Monoclinic AuAsTe from first principles

The starting structure is a calculated one from the Alexandria database (agm003605778).

How was it computed?
The geometry is from PBEsol (GPAW, 550 eV cutoff) under symmetry constraints. Single-point runs followed with the hybrid HSE06 (VASP). Values from the machine-learned potential PET-MAD-S 1.6 and r2SCAN (VASP) follow a separate relaxation.

Computing times, on virtual CPUs of a shared Intel Xeon server
Method | k-points | One run
PBEsol (GPAW) | 11×11×6 | 4.1 min on 8 CPUs
MGGAC (VASP) | 11×11×6 | not given
r2SCAN (VASP) | 11×11×6 | not given
HSE06 (VASP) | 10×10×6 | not given
PET-MAD-S 1.6 | n/a | under 1 s on 1 CPU
One run is the wall time to compute the 6-atom cell from scratch, at fixed geometry with those k-points, plus any analysis of its bands, orbitals and charges, which differs between methods. HSE06 (VASP) takes its exact exchange from every second k-point along each axis.

HSE06 tends to make a metal's bands too wide and its moments too large, so a GGA is often nearer to measurement. The density of states is a broadened average over interpolated bands, and can be 20% or more from the value at the Fermi level itself.

Where are the atoms?
{"space_group": "C2/m (No. 12)", "abc_angstrom": [11.878, 3.761, 6.782], "angles": [90, 104.52, 90], "sites": [["As", "4i", 0.3445, 0, 0.4188], ["Te", "4i", 0.1039, 0, 0.8448], ["Au", "4i", 0.1279, 0, 0.2749]]}

What does the calculation predict?
Formation energy (eV/atom): PBEsol gives 0.015, PET-MAD-S 1.6 gives 0.032, r2SCAN gives 0.009
Volume per atom (Å³): PBEsol gives 24.44, PET-MAD-S 1.6 gives 25.96, r2SCAN gives 25.70
Density of states at E_F (states/eV per atom): PBEsol gives 0.28, HSE06 gives 0.22, r2SCAN gives 0.24

It has no band gap in PBEsol, and the states at the Fermi level are mainly Te p, As p and Au d. It has none in HSE06 either. BEEF-vdW in the program VASP has no result, as it relaxes the parent to another structure.

What is known of its stability?
At 0 K, PET-MAD-S 1.6 finds almost no stiffness against one strain.